Relaxed structures: PtAlO4

One point defect at a time was put into PtAlO4: Al vacancy; Pt-on-Al antisite; Pt vacancy. The perfect cell has 24 atoms. Its lattice was held, and the atoms relaxed.

A neutral Al vacancy in PtAlO4 (I41md), 24-atom cell, relaxed in r2SCAN:
23
Lattice="0 0 -5.9832 0 6.2823 0 6.2823 0 0" pbc="T T T"
Pt 0 3.141 -5.944
O 3.141 1.195 -4.537
O 0 1.918 -4.495
Pt 3.141 3.141 -4.476
O 0 4.365 -4.495
O 3.141 5.087 -4.537
Al 0 3.141 -3.074
O 1.237 0 -3
O 5.046 0 -3
O 1.893 3.141 -2.959
O 4.389 3.141 -2.959
Pt 3.141 0 -2.94
O 0 1.943 -1.572
Al 3.141 3.141 -1.571
O 0 4.339 -1.572
Pt 0 0 -1.505
O 3.141 1.258 -1.438
O 3.141 5.024 -1.438
O 1.315 0 -0.179
O 4.967 0 -0.179
O 1.932 3.141 -0.066
O 4.35 3.141 -0.066
Al 3.141 0 -0.041

A neutral Al vacancy in PtAlO4 (I41md), 24-atom cell, relaxed in PBEsol:
23
Lattice="0 0 -5.992 0 6.2752 0 6.2752 0 0" pbc="T T T"
Pt 0 3.138 -5.957
O 3.138 1.195 -4.537
O 0 1.909 -4.51
Pt 3.138 3.138 -4.482
O 0 4.366 -4.51
O 3.138 5.081 -4.537
Al 0 3.138 -3.088
O 1.232 0 -3.001
O 5.043 0 -3.001
O 1.892 3.138 -2.968
O 4.383 3.138 -2.968
Pt 3.138 0 -2.943
O 0 1.943 -1.572
Al 3.138 3.138 -1.574
O 0 4.332 -1.572
Pt 0 0 -1.506
O 3.138 1.255 -1.443
O 3.138 5.02 -1.443
O 1.31 0 -0.172
O 4.965 0 -0.172
O 1.932 3.138 -0.063
O 4.343 3.138 -0.063
Al 3.138 0 -0.042

A neutral Pt-on-Al antisite in PtAlO4 (I41md), 24-atom cell, relaxed in r2SCAN:
24
Lattice="0 0 -5.9832 0 6.2823 0 6.2823 0 0" pbc="T T T"
O 3.141 1.193 -4.578
O 3.141 5.089 -4.578
Pt 0 0 -4.532
O 0 1.942 -4.462
Pt 3.141 3.141 -4.506
O 0 4.34 -4.462
O 1.226 0 -3.01
Pt 3.141 0 -2.986
O 5.056 0 -3.01
Al 0 3.141 -3.032
O 1.891 3.141 -2.977
O 4.391 3.141 -2.977
O 0 1.942 -1.592
Al 3.141 3.141 -1.594
O 0 4.34 -1.592
Pt 0 0 -1.497
O 3.141 1.244 -1.45
O 3.141 5.038 -1.45
Al 3.141 0 -0.073
O 1.939 3.141 -0.1
O 4.343 3.141 -0.1
O 1.263 0 -0.022
O 5.019 0 -0.022
Pt 0 3.141 -0.037

A neutral Pt-on-Al antisite in PtAlO4 (I41md), 24-atom cell, relaxed in PBEsol:
24
Lattice="0 0 -5.992 0 6.2752 0 6.2752 0 0" pbc="T T T"
O 3.138 1.192 -4.582
O 3.138 5.083 -4.582
Pt 0 0 -4.538
O 0 1.939 -4.473
Pt 3.138 3.138 -4.513
O 0 4.336 -4.473
O 1.223 0 -3.014
Pt 3.138 0 -2.992
O 5.052 0 -3.014
Al 0 3.138 -3.037
O 1.888 3.138 -2.986
O 4.387 3.138 -2.986
O 0 1.94 -1.588
Al 3.138 3.138 -1.599
O 0 4.336 -1.588
Pt 0 0 -1.499
O 3.138 1.241 -1.455
O 3.138 5.034 -1.455
Al 3.138 0 -0.074
O 1.938 3.138 -0.096
O 4.337 3.138 -0.096
O 1.257 0 -0.021
O 5.018 0 -0.021
Pt 0 3.138 -0.034

A neutral Pt vacancy in PtAlO4 (I41md), 24-atom cell, relaxed in r2SCAN:
23
Lattice="0 0 -5.9832 0 6.2823 0 6.2823 0 0" pbc="T T T"
O 1.378 0 -5.756
O 4.905 0 -5.756
Al 0 0 -4.604
O 3.141 1.229 -4.565
O 3.141 5.053 -4.565
O 0 1.907 -4.497
Pt 3.141 3.141 -4.495
O 0 4.375 -4.497
O 1.301 0 -3.126
O 4.981 0 -3.126
Al 0 3.141 -3.053
Pt 3.141 0 -3.003
O 1.892 3.141 -2.973
O 4.39 3.141 -2.973
O 0 1.927 -1.562
Al 3.141 3.141 -1.596
O 0 4.355 -1.562
O 3.141 1.239 -1.503
O 3.141 5.044 -1.503
Al 3.141 0 -0.108
Pt 0 3.141 -0.082
O 1.941 3.141 -0.103
O 4.341 3.141 -0.103

A neutral Pt vacancy in PtAlO4 (I41md), 24-atom cell, relaxed in PBEsol:
23
Lattice="0 0 -5.992 0 6.2752 0 6.2752 0 0" pbc="T T T"
O 1.376 0 -5.765
O 4.899 0 -5.765
Al 0 0 -4.606
O 3.138 1.227 -4.571
O 3.138 5.049 -4.571
O 0 1.907 -4.504
Pt 3.138 3.138 -4.502
O 0 4.368 -4.504
O 1.294 0 -3.13
O 4.981 0 -3.13
Al 0 3.138 -3.053
Pt 3.138 0 -3.013
O 1.891 3.138 -2.983
O 4.384 3.138 -2.983
O 0 1.925 -1.558
Al 3.138 3.138 -1.6
O 0 4.35 -1.558
O 3.138 1.238 -1.512
O 3.138 5.037 -1.512
Al 3.138 0 -0.115
Pt 0 3.138 -0.073
O 1.939 3.138 -0.097
O 4.336 3.138 -0.097
